Relaxed structures: CsIBr2

In CsIBr2, every Cs atom was replaced by K or Rb. Each began in the structure of CsIBr2, and the atoms and the lattice relaxed within its symmetry.

CsIBr2 (R-3m), relaxed in PBEsol (Quantum ESPRESSO):
{"group": "R-3m", "cell": {"a": 6.418, "c": 12.885}, "sites": [["Br", "6c", 0, 0, 0.2907], ["Cs", "3a", 0, 0, 0], ["I", "3b", 0, 0, 0.5]]}

CsIBr2 (R-3m), relaxed in PBEsol+D4 (our DFT code):
{"group": "R-3m", "cell": {"a": 6.321, "c": 12.686}, "sites": [["Br", "6c", 0, 0, 0.288], ["Cs", "3a", 0, 0, 0], ["I", "3b", 0, 0, 0.5]]}

CsIBr2 (R-3m), relaxed in SCAN (GPAW):
{"group": "R-3m", "cell": {"a": 6.539, "c": 12.969}, "sites": [["Br", "6c", 0, 0, 0.2906], ["Cs", "3a", 0, 0, 0], ["I", "3b", 0, 0, 0.5]]}

CsIBr2 (R-3m), relaxed in MS1 (VASP):
{"group": "R-3m", "cell": {"a": 6.761, "c": 13.222}, "sites": [["Br", "6c", 0, 0, 0.2948], ["Cs", "3a", 0, 0, 0], ["I", "3b", 0, 0, 0.5]]}

CsIBr2 (R-3m), relaxed in HSEsol (our DFT code):
{"group": "R-3m", "cell": {"a": 6.453, "c": 12.843}, "sites": [["Br", "6c", 0, 0, 0.2917], ["Cs", "3a", 0, 0, 0], ["I", "3b", 0, 0, 0.5]]}

CsIBr2 (R-3m), relaxed in AM05 (SIESTA):
{"group": "R-3m", "cell": {"a": 6.396, "c": 13.091}, "sites": [["Br", "6c", 0, 0, 0.2916], ["Cs", "3a", 0, 0, 0], ["I", "3b", 0, 0, 0.5]]}

KIBr2 (R-3m), unstable to distortion according to a learned potential, relaxed in r2SCAN (our DFT code) (doubtful: two programs disagree under PBEsol):
{"group": "R-3m", "cell": {"a": 6.269, "c": 12.992}, "sites": [["Br", "6c", 0, 0, 0.291], ["I", "3b", 0, 0, 0.5], ["K", "3a", 0, 0, 0]]}

KIBr2 (R-3m), unstable to distortion according to a learned potential, relaxed in PBEsol (Quantum ESPRESSO) (doubtful: two programs disagree under PBEsol):
{"group": "R-3m", "cell": {"a": 6.098, "c": 13.048}, "sites": [["Br", "6c", 0, 0, 0.2932], ["I", "3b", 0, 0, 0.5], ["K", "3a", 0, 0, 0]]}

KIBr2 (R-3m), unstable to distortion according to a learned potential, relaxed in PBEsol+D4 (our DFT code):
{"group": "R-3m", "cell": {"a": 6.033, "c": 12.786}, "sites": [["Br", "6c", 0, 0, 0.2896], ["I", "3b", 0, 0, 0.5], ["K", "3a", 0, 0, 0]]}

KIBr2 (R-3m), unstable to distortion according to a learned potential, relaxed in SCAN (GPAW):
{"group": "R-3m", "cell": {"a": 6.221, "c": 12.936}, "sites": [["Br", "6c", 0, 0, 0.2902], ["I", "3b", 0, 0, 0.5], ["K", "3a", 0, 0, 0]]}

KIBr2 (R-3m), unstable to distortion according to a learned potential, relaxed in MS1 (VASP):
{"group": "R-3m", "cell": {"a": 6.386, "c": 13.232}, "sites": [["Br", "6c", 0, 0, 0.2951], ["I", "3b", 0, 0, 0.5], ["K", "3a", 0, 0, 0]]}

KIBr2 (R-3m), unstable to distortion according to a learned potential, relaxed in HSEsol (our DFT code):
{"group": "R-3m", "cell": {"a": 6.151, "c": 12.954}, "sites": [["Br", "6c", 0, 0, 0.2934], ["I", "3b", 0, 0, 0.5], ["K", "3a", 0, 0, 0]]}

KIBr2 (R-3m), unstable to distortion according to a learned potential, relaxed in HSE06 (our DFT code):
{"group": "R-3m", "cell": {"a": 6.354, "c": 13.138}, "sites": [["Br", "6c", 0, 0, 0.2948], ["I", "3b", 0, 0, 0.5], ["K", "3a", 0, 0, 0]]}

KIBr2 (R-3m), unstable to distortion according to a learned potential, relaxed in AM05 (SIESTA):
{"group": "R-3m", "cell": {"a": 6.065, "c": 13.334}, "sites": [["Br", "6c", 0, 0, 0.2951], ["I", "3b", 0, 0, 0.5], ["K", "3a", 0, 0, 0]]}

RbIBr2 (R-3m), relaxed in r2SCAN (our DFT code):
{"group": "R-3m", "cell": {"a": 6.403, "c": 12.936}, "sites": [["Br", "6c", 0, 0, 0.29], ["I", "3b", 0, 0, 0.5], ["Rb", "3a", 0, 0, 0]]}

RbIBr2 (R-3m), relaxed in PBEsol (Quantum ESPRESSO):
{"group": "R-3m", "cell": {"a": 6.25, "c": 12.939}, "sites": [["Br", "6c", 0, 0, 0.2915], ["I", "3b", 0, 0, 0.5], ["Rb", "3a", 0, 0, 0]]}

RbIBr2 (R-3m), relaxed in PBEsol+D4 (our DFT code):
{"group": "R-3m", "cell": {"a": 6.163, "c": 12.69}, "sites": [["Br", "6c", 0, 0, 0.288], ["I", "3b", 0, 0, 0.5], ["Rb", "3a", 0, 0, 0]]}

RbIBr2 (R-3m), relaxed in SCAN (GPAW):
{"group": "R-3m", "cell": {"a": 6.361, "c": 12.883}, "sites": [["Br", "6c", 0, 0, 0.2893], ["I", "3b", 0, 0, 0.5], ["Rb", "3a", 0, 0, 0]]}

RbIBr2 (R-3m), relaxed in MS1 (VASP):
{"group": "R-3m", "cell": {"a": 6.556, "c": 13.128}, "sites": [["Br", "6c", 0, 0, 0.2935], ["I", "3b", 0, 0, 0.5], ["Rb", "3a", 0, 0, 0]]}

RbIBr2 (R-3m), relaxed in HSEsol (our DFT code):
{"group": "R-3m", "cell": {"a": 6.285, "c": 12.832}, "sites": [["Br", "6c", 0, 0, 0.2915], ["I", "3b", 0, 0, 0.5], ["Rb", "3a", 0, 0, 0]]}

RbIBr2 (R-3m), relaxed in HSE06 (our DFT code):
{"group": "R-3m", "cell": {"a": 6.51, "c": 13.054}, "sites": [["Br", "6c", 0, 0, 0.2935], ["I", "3b", 0, 0, 0.5], ["Rb", "3a", 0, 0, 0]]}

RbIBr2 (R-3m), relaxed in AM05 (SIESTA):
{"group": "R-3m", "cell": {"a": 6.221, "c": 13.138}, "sites": [["Br", "6c", 0, 0, 0.2923], ["I", "3b", 0, 0, 0.5], ["Rb", "3a", 0, 0, 0]]}

RbIBr2 (R-3m), held on the lattice of CsIBr2, relaxed in r2SCAN (our DFT code):
{"group": "R-3m", "cell": {"a": 6.585, "c": 13.031}, "sites": [["Br", "6c", 0, 0, 0.2911], ["I", "3b", 0, 0, 0.5], ["Rb", "3a", 0, 0, 0]]}

RbIBr2 (R-3m), held on the lattice of CsIBr2, relaxed in PBEsol (Quantum ESPRESSO):
{"group": "R-3m", "cell": {"a": 6.417, "c": 12.884}, "sites": [["Br", "6c", 0, 0, 0.2905], ["I", "3b", 0, 0, 0.5], ["Rb", "3a", 0, 0, 0]]}

RbIBr2 (R-3m), held on the lattice of CsIBr2, relaxed in PBEsol+D4 (our DFT code):
{"group": "R-3m", "cell": {"a": 6.321, "c": 12.686}, "sites": [["Br", "6c", 0, 0, 0.2877], ["I", "3b", 0, 0, 0.5], ["Rb", "3a", 0, 0, 0]]}

RbIBr2 (R-3m), held on the lattice of CsIBr2, relaxed in SCAN (GPAW):
{"group": "R-3m", "cell": {"a": 6.539, "c": 12.969}, "sites": [["Br", "6c", 0, 0, 0.2903], ["I", "3b", 0, 0, 0.5], ["Rb", "3a", 0, 0, 0]]}

RbIBr2 (R-3m), held on the lattice of CsIBr2, relaxed in MS1 (VASP):
{"group": "R-3m", "cell": {"a": 6.76, "c": 13.224}, "sites": [["Br", "6c", 0, 0, 0.2946], ["I", "3b", 0, 0, 0.5], ["Rb", "3a", 0, 0, 0]]}

RbIBr2 (R-3m), held on the lattice of CsIBr2, relaxed in HSEsol (our DFT code):
{"group": "R-3m", "cell": {"a": 6.453, "c": 12.843}, "sites": [["Br", "6c", 0, 0, 0.2914], ["I", "3b", 0, 0, 0.5], ["Rb", "3a", 0, 0, 0]]}

RbIBr2 (R-3m), held on the lattice of CsIBr2, relaxed in HSE06 (our DFT code):
{"group": "R-3m", "cell": {"a": 6.703, "c": 13.139}, "sites": [["Br", "6c", 0, 0, 0.2945], ["I", "3b", 0, 0, 0.5], ["Rb", "3a", 0, 0, 0]]}

RbIBr2 (R-3m), held on the lattice of CsIBr2, relaxed in AM05 (SIESTA):
{"group": "R-3m", "cell": {"a": 6.395, "c": 13.091}, "sites": [["Br", "6c", 0, 0, 0.2914], ["I", "3b", 0, 0, 0.5], ["Rb", "3a", 0, 0, 0]]}
